Ta3NbC4 (R-3m)

The starting structure is that of TaC (Fm-3m), with 1/4 of the Ta replaced by Nb in one ordered arrangement.

Method
The geometry is from LDA (VASP, 520 eV cutoff) under symmetry constraints. Values from the machine-learned potential PET-MAD-S 1.6 follow a separate relaxation.

Computing times, on virtual CPUs of a shared server
Method | k-points | One run
LDA (VASP) | 14×14×14 | 1.9 min on 12 CPUs
PET-MAD-S 1.6 | n/a | under 1 s on 1 CPU
One run is the wall time to compute the 8-atom cell from scratch, at fixed geometry with those k-points, plus any analysis of its bands, orbitals and charges, which differs between methods.

The density of states is a broadened average over interpolated bands, and can be 20% or more from the value at the Fermi level itself. The formation energy's elemental references include diamond-cubic C.

Structure
{"space_group": "R-3m (No. 166, hexagonal axes)", "abc_angstrom": [3.129, 3.129, 30.685], "angles": [90, 90, 120], "sites": [["C", "6c", 0, 0, 0.375], ["C", "6c", 0, 0, 0.1245], ["Nb", "3b", 0, 0, 0.5], ["Ta", "6c", 0, 0, 0.2499], ["Ta", "3a", 0, 0, 0]]}

Properties
Formation energy (eV/atom): LDA gives −0.658, PET-MAD-S 1.6 gives −0.725
Volume per atom (Å³): LDA gives 10.84, PET-MAD-S 1.6 gives 11.16
Bulk modulus (GPa): PET-MAD-S 1.6 gives 244
Density of states at E_F (states/eV per atom): LDA gives 0.34

It has no band gap in LDA, and the states at the Fermi level are mainly Ta d and Nb d.

Stability
At 0 K, PET-MAD-S 1.6 finds it unstable, with imaginary vibration in a supercell of 32 atoms (down to 70i cm⁻¹).